Relaxed structures: MgHg4Zn2Te7

In MgHg4Zn2Te7, every Te atom was replaced by S or Se. Each began in the structure of MgHg4Zn2Te7, and the atoms and the lattice relaxed within its symmetry.

MgHg4Zn2Te7 (Imm2), relaxed in SG4 (VASP):
{"group": "Imm2", "cell": {"a": 4.499, "b": 4.506, "c": 44.687}, "sites": [["Hg", "2b", 0, 0.5, 0.1408], ["Hg", "2b", 0, 0.5, 0.4292], ["Hg", "2b", 0, 0.5, 0.7158], ["Hg", "2b", 0, 0.5, 0.8544], ["Mg", "2b", 0, 0.5, 0.003], ["Te", "2a", 0, 0, 0.1032], ["Te", "2a", 0, 0, 0.2535], ["Te", "2a", 0, 0, 0.3919], ["Te", "2a", 0, 0, 0.5396], ["Te", "2a", 0, 0, 0.6784], ["Te", "2a", 0, 0, 0.8168], ["Te", "2a", 0, 0, 0.9669], ["Zn", "2b", 0, 0.5, 0.2851], ["Zn", "2b", 0, 0.5, 0.5715]]}

MgHg4Zn2S7 (Imm2), relaxed in PBEsol (VASP):
{"group": "Imm2", "cell": {"a": 4.011, "b": 4.016, "c": 40.228}, "sites": [["Hg", "2a", 0, 0, 0.1389], ["Hg", "2a", 0, 0, 0.4313], ["Hg", "2a", 0, 0, 0.716], ["Hg", "2a", 0, 0, 0.8543], ["Mg", "2a", 0, 0, 0.0042], ["S", "2b", 0, 0.5, 0.1004], ["S", "2b", 0, 0.5, 0.2548], ["S", "2b", 0, 0.5, 0.3929], ["S", "2b", 0, 0.5, 0.539], ["S", "2b", 0, 0.5, 0.6776], ["S", "2b", 0, 0.5, 0.8157], ["S", "2b", 0, 0.5, 0.97], ["Zn", "2a", 0, 0, 0.2852], ["Zn", "2a", 0, 0, 0.5698]]}

MgHg4Zn2S7 (Imm2), relaxed in SG4 (VASP):
{"group": "Imm2", "cell": {"a": 4.009, "b": 4.014, "c": 40.172}, "sites": [["Hg", "2a", 0, 0, 0.1388], ["Hg", "2a", 0, 0, 0.4314], ["Hg", "2a", 0, 0, 0.716], ["Hg", "2a", 0, 0, 0.8543], ["Mg", "2a", 0, 0, 0.0043], ["S", "2b", 0, 0.5, 0.1003], ["S", "2b", 0, 0.5, 0.2548], ["S", "2b", 0, 0.5, 0.393], ["S", "2b", 0, 0.5, 0.539], ["S", "2b", 0, 0.5, 0.6775], ["S", "2b", 0, 0.5, 0.8157], ["S", "2b", 0, 0.5, 0.9701], ["Zn", "2a", 0, 0, 0.2852], ["Zn", "2a", 0, 0, 0.5697]]}

MgHg4Zn2Se7 (Imm2), relaxed in PBEsol (VASP):
{"group": "Imm2", "cell": {"a": 4.205, "b": 4.211, "c": 42.038}, "sites": [["Hg", "2a", 0, 0, 0.1395], ["Hg", "2a", 0, 0, 0.4307], ["Hg", "2a", 0, 0, 0.7159], ["Hg", "2a", 0, 0, 0.8544], ["Mg", "2a", 0, 0, 0.0038], ["Se", "2b", 0, 0.5, 0.1012], ["Se", "2b", 0, 0.5, 0.2543], ["Se", "2b", 0, 0.5, 0.3927], ["Se", "2b", 0, 0.5, 0.539], ["Se", "2b", 0, 0.5, 0.6778], ["Se", "2b", 0, 0.5, 0.8161], ["Se", "2b", 0, 0.5, 0.9691], ["Zn", "2a", 0, 0, 0.2852], ["Zn", "2a", 0, 0, 0.5702]]}

MgHg4Zn2Se7 (Imm2), relaxed in SG4 (VASP):
{"group": "Imm2", "cell": {"a": 4.204, "b": 4.21, "c": 42.001}, "sites": [["Hg", "2a", 0, 0, 0.1394], ["Hg", "2a", 0, 0, 0.4308], ["Hg", "2a", 0, 0, 0.7159], ["Hg", "2a", 0, 0, 0.8544], ["Mg", "2a", 0, 0, 0.0038], ["Se", "2b", 0, 0.5, 0.1011], ["Se", "2b", 0, 0.5, 0.2544], ["Se", "2b", 0, 0.5, 0.3927], ["Se", "2b", 0, 0.5, 0.539], ["Se", "2b", 0, 0.5, 0.6777], ["Se", "2b", 0, 0.5, 0.8161], ["Se", "2b", 0, 0.5, 0.9692], ["Zn", "2a", 0, 0, 0.2852], ["Zn", "2a", 0, 0, 0.5701]]}
